Relaxed structures: Ni6ZnGa8

Films of Ni6ZnGa8 were cut with (0001) or (10-11) faces. Each has the bulk's composition, and bare surfaces. Indices refer to the conventional cell of the ordered crystal (R-3). On the hexagonal axes of the simpler crystal in which Zn and Ga aren't told apart, (0001) is of the type {0001}. The in-plane lattice was held at the bulk's, and all atoms relaxed.

Ni6ZnGa8 (R-3), relaxed in PBEsol:
{"group": "R-3", "cell": {"a": 6.945, "c": 14.507}, "sites": [["Ga", "6c", 0, 0, 0.3328], ["Ga", "18f", 0.0027, 0.3276, 0.1192], ["Ni", "18f", 0.0004, 0.3365, 0.9523], ["Zn", "3a", 0, 0, 0]]}

The (0001) surface of Ni6ZnGa8 (R-3), 9.7 Å film, relaxed in r2SCAN:
30
Lattice="6.9612 0 0 -3.4806 6.0285 0 0 0 21.2953" pbc="T T F"
Ga 4.593 0.074 6.571
Ga 1.248 2.014 6.571
Ga 4.6 3.941 6.571
Ni -1.14 2.008 7.482
Ni 2.311 4.038 7.482
Ni -1.172 6.011 7.482
Ga 0 0 8.11
Ga 0 4.019 8.118
Zn 3.481 2.01 8.238
Ni 1.121 2.01 8.99
Ni -2.301 4.053 8.99
Ni 1.18 5.995 8.99
Ga 2.334 0.041 9.91
Ga 5.759 2.001 9.91
Ga 2.349 3.987 9.91
Ga 1.131 2.042 11.385
Ga -2.278 4.028 11.385
Ga 1.147 5.988 11.385
Ni 2.301 0.034 12.306
Ni 5.782 1.976 12.306
Ni 2.359 4.019 12.306
Zn 0 4.019 13.058
Ga 0 0 13.185
Ga 3.481 2.01 13.178
Ni 4.652 0.017 13.813
Ni 1.169 1.991 13.813
Ni 4.62 4.021 13.813
Ga -1.12 2.087 14.724
Ga 2.233 4.015 14.724
Ga -1.113 5.955 14.724

The (0001) surface of Ni6ZnGa8 (R-3), 9.7 Å film, relaxed in PBEsol:
30
Lattice="6.9445 0 0 -3.4723 6.0141 0 0 0 21.2953" pbc="T T F"
Ga 4.583 0.074 6.572
Ga 1.245 2.008 6.572
Ga 4.589 3.932 6.572
Ni -1.135 2.003 7.486
Ni 2.305 4.03 7.486
Ni -1.17 5.995 7.486
Ga 0 0 8.135
Ga 0 4.009 8.145
Zn 3.472 2.005 8.247
Ni 1.119 2.006 8.991
Ni -2.295 4.043 8.991
Ni 1.176 5.98 8.991
Ga 2.328 0.046 9.913
Ga 5.741 1.994 9.913
Ga 2.347 3.975 9.913
Ga 1.125 2.039 11.382
Ga -2.269 4.02 11.382
Ga 1.144 5.969 11.382
Ni 2.296 0.034 12.304
Ni 5.767 1.972 12.304
Ni 2.354 4.009 12.304
Zn 0 4.009 13.048
Ga 0 0 13.16
Ga 3.472 2.005 13.151
Ni 4.642 0.019 13.809
Ni 1.168 1.985 13.809
Ni 4.607 4.011 13.809
Ga -1.117 2.082 14.724
Ga 2.227 4.006 14.724
Ga -1.111 5.94 14.724

The (10-11) surface of Ni6ZnGa8 (R-3), 11.1 Å film, relaxed in r2SCAN:
30
Lattice="6.2946 0.0015 0 -2.4468 5.7996 0 0 0 23.4904" pbc="T T F"
Ga 5.037 1.832 6.734
Ni 2.988 0.748 6.984
Ga -1.369 5.092 7.086
Ni 3.316 3.385 7.432
Ga 1.239 2.085 7.681
Ga 1.493 4.721 8.195
Ni -0.644 3.227 8.646
Zn 3.729 1.684 9.09
Ni 1.99 0.013 9.247
Ga 3.772 4.423 9.644
Ga 0.129 1.278 10.087
Ni 1.939 5.671 10.58
Ga 0.135 4.088 10.769
Ni 4.615 2.526 11.148
Ga 2.496 1.114 11.464
Ga 2.75 3.76 12.027
Ni 0.631 2.348 12.342
Ga 5.111 0.786 12.721
Ni 0.86 5.002 12.91
Ga -1.178 3.594 13.403
Ga 1.474 0.451 13.847
Ni 3.255 4.86 14.244
Zn 1.517 3.19 14.4
Ni -0.405 1.645 14.844
Ga 3.753 0.153 15.295
Ga 4.007 2.789 15.809
Ni 1.93 1.489 16.058
Ga -2.126 5.58 16.404
Ni 2.257 4.126 16.507
Ga 0.208 3.042 16.757

The (10-11) surface of Ni6ZnGa8 (R-3), 11.1 Å film, relaxed in PBEsol:
30
Lattice="6.2818 0 0 -2.4432 5.7872 0 0 0 23.4904" pbc="T T F"
Ga 5.039 1.786 6.764
Ni 2.97 0.755 7.004
Ga -1.405 5.111 7.094
Ni 3.316 3.369 7.442
Ga 1.239 2.104 7.701
Ga 1.505 4.729 8.193
Ni -0.646 3.236 8.643
Zn 3.712 1.69 9.108
Ni 1.985 0.012 9.251
Ga 3.763 4.409 9.658
Ga 0.121 1.276 10.081
Ni 1.932 5.662 10.583
Ga 0.14 4.076 10.766
Ni 4.609 2.522 11.155
Ga 2.486 1.111 11.46
Ga 2.747 3.751 12.031
Ni 0.625 2.34 12.335
Ga 5.093 0.786 12.725
Ni 0.858 4.987 12.907
Ga -1.169 3.585 13.409
Ga 1.471 0.453 13.832
Ni 3.249 4.849 14.24
Zn 1.522 3.171 14.382
Ni -0.402 1.626 14.847
Ga 3.729 0.133 15.297
Ga 3.995 2.758 15.789
Ni 1.918 1.492 16.048
Ga -2.087 5.538 16.396
Ni 2.264 4.107 16.486
Ga 0.195 3.076 16.726
